Relaxed structures: CuGa5Se8

A uniaxial stress strained CuGa5Se8 along [110]. Positive strain is tensile. The atoms and the rest of the lattice relaxed, so that the only stress is the imposed one.

CuGa5Se8 (P-42m), -1.2% uniaxial strain along [110], relaxed in PBEsol (GPAW):
{"group": "Cmm2", "cell": {"a": 7.608, "b": 7.696, "c": 11.129}, "sites": [["Cu", "2b", 0, 0.5, 0.501], ["Ga", "2a", 0, 0, 0.0004], ["Ga", "4c", 0.25, 0.25, 0.2563], ["Ga", "4c", 0.25, 0.25, 0.7445], ["Se", "4d", 0.2273, 0.5, 0.8851], ["Se", "4d", 0.2347, 0, 0.3855], ["Se", "4e", 0, 0.2352, 0.6137], ["Se", "4e", 0, 0.2713, 0.1142]]}

CuGa5Se8 (P-42m), -2.4% uniaxial strain along [110], relaxed in PBEsol (GPAW):
{"group": "Cmm2", "cell": {"a": 7.515, "b": 7.693, "c": 11.196}, "sites": [["Cu", "2b", 0, 0.5, 0.5022], ["Ga", "2a", 0, 0, 0.0008], ["Ga", "4c", 0.25, 0.25, 0.2566], ["Ga", "4c", 0.25, 0.25, 0.745], ["Se", "4d", 0.2259, 0.5, 0.8846], ["Se", "4d", 0.2339, 0, 0.385], ["Se", "4e", 0, 0.2347, 0.6135], ["Se", "4e", 0, 0.2716, 0.1138]]}

CuGa5Se8 (P-42m), -3.6% uniaxial strain along [110], relaxed in PBEsol (GPAW):
{"group": "Cmm2", "cell": {"a": 7.423, "b": 7.69, "c": 11.261}, "sites": [["Cu", "2b", 0, 0.5, 0.5034], ["Ga", "2a", 0, 0, 0.0013], ["Ga", "4c", 0.25, 0.25, 0.257], ["Ga", "4c", 0.25, 0.25, 0.7454], ["Se", "4d", 0.2245, 0.5, 0.8842], ["Se", "4d", 0.2333, 0, 0.3845], ["Se", "4e", 0, 0.234, 0.6131], ["Se", "4e", 0, 0.2719, 0.1134]]}

CuGa5Se8 (P-42m), -3.6% uniaxial strain along [110], other dimensions held, relaxed in PBEsol (GPAW):
{"group": "Cmm2", "cell": {"a": 7.423, "b": 7.7, "c": 11.064}, "sites": [["Cu", "2b", 0, 0.5, 0.5038], ["Ga", "2a", 0, 0, 0.0014], ["Ga", "4c", 0.25, 0.25, 0.2575], ["Ga", "4c", 0.25, 0.25, 0.745], ["Se", "4d", 0.2232, 0.5, 0.8849], ["Se", "4d", 0.2315, 0, 0.3863], ["Se", "4e", 0, 0.2322, 0.6112], ["Se", "4e", 0, 0.273, 0.1125]]}
